Relaxed structures: Cd3SbAs

Hydrostatic pressure was applied to Cd3SbAs. The atoms and the lattice relaxed at each pressure.

Cd3SbAs (Cmme), at 1.5 GPa, relaxed in PBEsol (VASP):
{"group": "Cmme", "cell": {"a": 8.162, "b": 9.924, "c": 6.511}, "sites": [["As", "4d", 0, 0, 0.5], ["Cd", "4g", 0, 0.25, 0.3376], ["Cd", "8l", 0.25, 0, 0.2309], ["Sb", "4e", 0.25, 0.25, 0]]}

Cd3SbAs (Cmme), at 3 GPa, relaxed in PBEsol (VASP):
{"group": "Cmme", "cell": {"a": 7.658, "b": 10.203, "c": 6.451}, "sites": [["As", "4d", 0, 0, 0.5], ["Cd", "4g", 0, 0.25, 0.3709], ["Cd", "8l", 0.25, 0, 0.2177], ["Sb", "4e", 0.25, 0.25, 0]]}

Cd3SbAs (Cmme), at 4.5 GPa, relaxed in PBEsol (VASP):
{"group": "Cmme", "cell": {"a": 7.497, "b": 10.159, "c": 6.449}, "sites": [["As", "4d", 0, 0, 0.5], ["Cd", "4g", 0, 0.25, 0.3753], ["Cd", "8l", 0.25, 0, 0.2152], ["Sb", "4e", 0.25, 0.25, 0]]}
